PbAg2GeS3Se (P21)

PbAg2GeS3Se was derived from SrAg2GeS3Se (P1) by rearranging the S and Se atoms into a pattern of space group P21, then replacing Sr by Pb.

Structure relaxed by HSE06 in the program VASP. Relaxed separately: r2SCAN (VASP) and the machine-learned potential PET-OMat-S.

Computing times, on virtual CPUs of a shared Intel Xeon server
Method | k-points | One run
HSE06 (VASP) | 2×2×2 | not given
r2SCAN (VASP) | 4×4×3 | not given
TPSS (VASP) | 4×4×3 | not given
TASK (GPAW) | 4×4×3 | 20 min on 8 CPUs
B1WC (VASP) | 2×2×2 | not given
PET-OMat-S | n/a | under 1 s on 1 CPU
One run is the wall time to compute the 16-atom cell from scratch, at fixed geometry with those k-points, plus any analysis of its bands, orbitals and charges, which differs between methods. Semilocal runs correct the energies, forces and stresses of HSE06 (VASP) for a coarse k-mesh, and a single run's time leaves them out.

Spin-orbit coupling is left out of the properties listed below, though the crystal holds Pb. The formation energy's elemental references include the S8 molecule. The HSE06 k-mesh is coarse, which can put its gap about 0.1 eV off.

Property | Method and value
Band gap (eV) | HSE06 gives 1.84, r2SCAN gives 0.96
Formation energy (eV/atom) | HSE06 gives −0.364, r2SCAN gives −0.391, PET-OMat-S gives −0.302
Volume per atom (Å³) | HSE06 gives 24.23, r2SCAN gives 23.78, PET-OMat-S gives 24.54
Bulk modulus (GPa) | PET-OMat-S gives 27

In HSE06 the gap is indirect; the valence edge is mainly S p and Ag d. PBEsol in the program VASP disagrees on the band gap, giving 0.35 eV.

At 0 K, PET-OMat-S finds no imaginary vibration in a supercell of 32 atoms.

The crystal is monoclinic (P21). Its primitive cell in POSCAR format:
PbAg2GeS3Se
1.0
3.7582 -2.9374 4.9574
-3.8166 3.3557 4.8817
-4.8592 -6.3657 -0.0881
S Se Ge Pb Ag
6 2 2 2 4
Direct
0.1869 0.3268 0.1197
0.6894 0.8472 0.603
0.3124 0.1961 0.6429
0.6869 0.1756 0.9646
0.1894 0.6552 0.4814
0.8124 0.3063 0.4415
0.8116 0.7069 0.1474
0.3116 0.7955 0.9369
0.502 0.0071 0.7866
0.002 0.4953 0.2977
0.0607 0.4826 0.7861
0.5607 0.0199 0.2982
0.0102 0.0134 0.9953
0.5264 0.5213 0.4843
0.0264 0.9811 0.6
0.5102 0.489 0.089